Computed properties of Ca2AgCd (P4/mmm)

Ca2AgCd was built from Ca2AgIn (Pmm2) by replacing In by Cd.

Method
Structure relaxed by r2SCAN in our DFT code. Relaxed separately: the hybrid HSE06 (our DFT code).

Computing times, on virtual CPUs of a shared AMD EPYC server
Method | k-points | One run
r2SCAN (our DFT code) | 10×7×7 | 36 s on 1 CPU
MS0 (VASP) | 10×7×7 | not given
r2SCAN+SOC (our DFT code) | 10×7×7 | 71 s on 1 CPU
HSEsol (our DFT code) | 8×6×6 | 71 s on 4 CPUs
HSE06 (our DFT code) | 8×6×6 | 1.7 min on 4 CPUs
One run is the wall time to compute the 4-atom cell from scratch, at fixed geometry with those k-points, plus any analysis of its bands, orbitals and charges, which differs between methods.

The plasma energy is the unscreened one, from the bands' slopes on the Fermi surface, which was sampled on a fine grid of its own, and not on the k-mesh. It is not the plasmon's energy, which is shifted by transitions between bands. Among metals that have been measured, Drude fits to optical data mostly come within 10% of such values for simple and noble metals. They are up to about 40% lower for transition metals and their compounds, and lower still for strongly correlated ones. The mean over directions is a root mean square. The resistivity is only the part that phonons cause in a perfect, ordered crystal, by the Boltzmann equation with harmonic phonons and no thermal expansion. In tests, half of 74 compounds measured 1.1 to 2 times r2SCAN's value, or 1.2 to 2.1 times PBEsol's, in part from their defects. A quarter measured more, carbides often several times as much, and a few about a third less than was computed. The mean over directions is the inverse of the mean conductivity, and is near a polycrystal's value. HSE06 tends to make a metal's bands too wide and its moments too large, so a GGA is often nearer to measurement.

Structure
The crystal is tetragonal, P4/mmm (No. 123), with a = 5.332 Å, c = 3.720 Å. Its sites are Ca 2f (0, 1/2, 0); Ag 1b (0, 0, 1/2); Cd 1d (1/2, 1/2, 1/2).

Stability
At 0 K, r2SCAN finds no imaginary vibration in a supercell of 64 atoms.

Properties
Formation energy (eV/atom): r2SCAN gives −0.304, HSE06 gives −0.283
Volume per atom (Å³): r2SCAN gives 26.43, HSE06 gives 27.59
Resistivity from phonons at 300 K (mean over directions), in μΩ cm: r2SCAN gives 12.0
Drude plasma energy (mean over directions), in eV: r2SCAN gives 6.21

It has no band gap in r2SCAN. It has none in HSEsol or HSE06 either. LDA in the program GPAW disagrees on the volume per atom, giving 24.06 Å³.